Relaxed structures: La2Ru2Zn

In La2Ru2Zn, a fraction x of the Zn atoms was replaced by Cd. Every composition used one cell of 15 atoms with 3 of these sites, and the atoms and the lattice relaxed.

La2Ru2Zn (Immm), relaxed in r2SCAN (VASP):
{"group": "Immm", "cell": {"a": 4.248, "b": 5.959, "c": 8.459}, "sites": [["La", "4i", 0, 0, 0.2935], ["Ru", "4g", 0, 0.2586, 0], ["Zn", "2b", 0, 0.5, 0.5]]}

La2Ru2Zn (Immm), relaxed in PBEsol (GPAW):
{"group": "Immm", "cell": {"a": 4.199, "b": 5.891, "c": 8.371}, "sites": [["La", "4i", 0, 0, 0.2946], ["Ru", "4g", 0, 0.2585, 0], ["Zn", "2b", 0, 0.5, 0.5]]}

La6Ru6Zn2Cd (Immm), relaxed in PBEsol (GPAW):
{"group": "Immm", "cell": {"a": 5.799, "b": 8.364, "c": 13.135}, "sites": [["Cd", "2c", 0, 0, 0.5], ["La", "4g", 0, 0.2887, 0], ["La", "8l", 0, 0.2923, 0.3314], ["Ru", "4e", 0.2368, 0.5, 0.5], ["Ru", "8m", 0.2322, 0.5, 0.174], ["Zn", "4i", 0, 0, 0.1645]]}

La6Ru6ZnCd2 (Immm), relaxed in PBEsol (GPAW):
{"group": "Immm", "cell": {"a": 5.773, "b": 8.361, "c": 13.505}, "sites": [["Cd", "4i", 0, 0, 0.1683], ["La", "4g", 0, 0.2926, 0], ["La", "8l", 0, 0.2881, 0.3352], ["Ru", "4e", 0.2231, 0.5, 0.5], ["Ru", "8m", 0.2305, 0.5, 0.1596], ["Zn", "2c", 0, 0, 0.5]]}

La2Ru2Cd (Immm), relaxed in r2SCAN (VASP):
{"group": "Immm", "cell": {"a": 4.674, "b": 5.847, "c": 8.46}, "sites": [["Cd", "2b", 0, 0.5, 0.5], ["La", "4i", 0, 0, 0.2885], ["Ru", "4g", 0, 0.2813, 0]]}

La2Ru2Cd (Immm), relaxed in PBEsol (GPAW):
{"group": "Immm", "cell": {"a": 4.595, "b": 5.784, "c": 8.345}, "sites": [["Cd", "2b", 0, 0.5, 0.5], ["La", "4i", 0, 0, 0.2893], ["Ru", "4g", 0, 0.2767, 0]]}
